Relaxed structures: W2P3

Films of W2P3 were cut with (001) or (100) faces. Each has the bulk's composition, and bare surfaces. The in-plane lattice was held at the bulk's, and all atoms relaxed.

W2P3 (C2/m), relaxed in r2SCAN+D3(BJ)-ATM+SOC:
{"group": "C2/m", "cell": {"a": 12.64, "b": 3.209, "c": 9.21, "beta": 124.65}, "sites": [["P", "4i", 0.0897, 0, 0.8167], ["P", "4i", 0.0987, 0.5, 0.1235], ["P", "4i", 0.1225, 0.5, 0.5406], ["W", "4i", 0.1464, 0, 0.3637], ["W", "4i", 0.2497, 0, 0.132]]}

The (001) surface of W2P3 (C2/m), 7.6 Å film, relaxed in r2SCAN:
10
Lattice="3.2174 0 0 -1.6087 6.3608 0 0 0 18.7131" pbc="T T F"
P 0 5.712 6.414
W 1.609 3.887 6.704
P 0 2.163 7.001
W 0 0.018 8.281
P 1.609 4.028 9.063
P 1.609 1.199 9.65
W 0 5.209 10.432
P 0 3.064 11.713
W 1.609 1.34 12.009
P 1.609 5.876 12.3

The (001) surface of W2P3 (C2/m), 7.6 Å film, relaxed in PBEsol:
10
Lattice="3.1679 0 0 -1.584 6.3017 0 0 0 18.7131" pbc="T T F"
P 0 5.693 6.433
W 1.584 3.856 6.699
P 0 2.121 7.033
W 0 0.002 8.299
P 1.584 3.888 9.068
P 1.584 1.29 9.645
W 0 5.176 10.414
P 0 3.057 11.68
W 1.584 1.322 12.015
P 1.584 5.787 12.28

The (001) surface of W2P3 (C2/m), 7.6 Å film, relaxed in r2SCAN+D3(BJ)-ATM+SOC:
10
Lattice="3.2094 0 0 -1.6047 6.3188 0 0 0 18.7131" pbc="T T F"
P 0 5.685 6.424
W 1.605 3.864 6.705
P 0 2.137 7.001
W 0 0.011 8.292
P 1.605 3.953 9.073
P 1.605 1.24 9.64
W 0 5.182 10.421
P 0 3.055 11.712
W 1.605 1.329 12.008
P 1.605 5.827 12.289

The (100) surface of W2P3 (C2/m), 10.4 Å film, relaxed in r2SCAN:
20
Lattice="9.2559 0 0 0 3.2174 0 0 0 21.5833" pbc="T T F"
P 2.3 0 6.414
P 8.755 1.609 6.519
P 5.229 1.609 6.951
W 7.003 0 7.287
W 0.576 0 8.111
W 3.036 1.609 8.125
W 5.928 1.609 9.344
P 7.726 0 9.607
P 4.01 0 9.749
P 1.247 1.609 9.778
P 3.161 0 11.834
P 5.925 1.609 11.805
P 8.701 0 11.976
W 1.244 1.609 12.239
W 6.596 0 13.472
W 4.136 1.609 13.459
W 0.169 0 14.296
P 1.942 1.609 14.632
P 7.673 1.609 15.064
P 4.872 0 15.17

The (100) surface of W2P3 (C2/m), 10.4 Å film, relaxed in PBEsol:
20
Lattice="9.1778 0 0 0 3.1679 0 0 0 21.5833" pbc="T T F"
P 2.239 0 6.37
P 8.756 1.584 6.505
P 5.173 1.584 6.933
W 6.98 0 7.256
W 3.004 1.584 8.122
W 0.585 0 8.15
W 5.86 1.584 9.316
P 7.685 0 9.581
P 3.965 0 9.742
P 1.253 1.584 9.83
P 3.146 0 11.841
P 5.858 1.584 11.753
P 8.604 0 12.003
W 1.251 1.584 12.267
W 6.526 0 13.433
W 4.107 1.584 13.461
W 0.132 0 14.327
P 1.938 1.584 14.65
P 7.533 1.584 15.078
P 4.872 0 15.214

The (100) surface of W2P3 (C2/m), 10.4 Å film, relaxed in r2SCAN+D3(BJ)-ATM+SOC:
20
Lattice="9.2097 0 0 0 3.2094 0 0 0 21.5833" pbc="T T F"
P 2.295 0 6.413
P 8.726 1.605 6.517
P 5.205 1.605 6.953
W 6.977 0 7.292
W 0.579 0 8.122
W 3.02 1.605 8.132
W 5.899 1.605 9.346
P 7.698 0 9.615
P 3.993 0 9.754
P 1.239 1.605 9.789
P 3.142 0 11.83
P 5.897 1.605 11.794
P 8.647 0 11.969
W 1.237 1.605 12.238
W 6.556 0 13.461
W 4.116 1.605 13.451
W 0.159 0 14.292
P 1.931 1.605 14.63
P 7.619 1.605 15.066
P 4.841 0 15.17
